Relaxed structures: Si2GeO6

In Si2GeO6, every Ge atom was replaced by C, Ti or Sn. Each began in the structure of Si2GeO6, and the atoms and the lattice relaxed within its symmetry.

TiSi2O6 (C222), held on the lattice of Si2GeO6, relaxed in r2SCAN (VASP):
{"group": "C222", "cell": {"a": 5.119, "b": 9.024, "c": 5.658}, "sites": [["O", "4h", 0, 0.2209, 0.5], ["O", "8l", 0.2153, 0.3936, 0.1789], ["Si", "4k", 0.25, 0.25, 0.3409], ["Ti", "2b", 0, 0.5, 0]]}

TiSi2O6 (C222), held on the lattice of Si2GeO6, relaxed in PBEsol (VASP):
{"group": "C222", "cell": {"a": 5.143, "b": 9.048, "c": 5.67}, "sites": [["O", "4h", 0, 0.2186, 0.5], ["O", "8l", 0.2133, 0.3938, 0.1785], ["Si", "4k", 0.25, 0.25, 0.341], ["Ti", "2b", 0, 0.5, 0]]}
